Relaxed structures: BaCaHf2O6

In BaCaHf2O6 at 6 GPa, every Ba atom was replaced by Sn or Pb. Each began in the structure of BaCaHf2O6, and the atoms and the lattice relaxed at 6 GPa within its symmetry.

BaCaHf2O6 (Pmm2), at 6 GPa, relaxed in PBEsol (VASP):
{"group": "Pmm2", "cell": {"a": 4.053, "b": 5.741, "c": 5.798}, "sites": [["Ba", "1b", 0, 0.5, 0.4994], ["Ca", "1a", 0, 0, 0.0594], ["Hf", "1c", 0.5, 0, 0.5038], ["Hf", "1d", 0.5, 0.5, 0.9963], ["O", "1a", 0, 0, 0.4627], ["O", "1b", 0, 0.5, 0.0012], ["O", "2h", 0.5, 0.2373, 0.231], ["O", "2h", 0.5, 0.255, 0.7374]]}

SnCaHf2O6 (Pmm2), at 6 GPa, relaxed in PBEsol (VASP):
{"group": "Pmm2", "cell": {"a": 3.999, "b": 5.709, "c": 5.812}, "sites": [["Ca", "1a", 0, 0, 0.0698], ["Hf", "1c", 0.5, 0, 0.5025], ["Hf", "1d", 0.5, 0.5, 0.0145], ["O", "1a", 0, 0, 0.468], ["O", "1b", 0, 0.5, 0.9508], ["O", "2h", 0.5, 0.2231, 0.2134], ["O", "2h", 0.5, 0.2664, 0.7263], ["Sn", "1b", 0, 0.5, 0.5748]]}

PbCaHf2O6 (Pmm2), at 6 GPa, relaxed in PBEsol (VASP):
{"group": "Pmm2", "cell": {"a": 4.022, "b": 5.701, "c": 5.814}, "sites": [["Ca", "1a", 0, 0, 0.067], ["Hf", "1c", 0.5, 0, 0.5025], ["Hf", "1d", 0.5, 0.5, 0.0085], ["O", "1a", 0, 0, 0.466], ["O", "1b", 0, 0.5, 0.9647], ["O", "2h", 0.5, 0.2276, 0.219], ["O", "2h", 0.5, 0.2619, 0.7298], ["Pb", "1b", 0, 0.5, 0.5536]]}
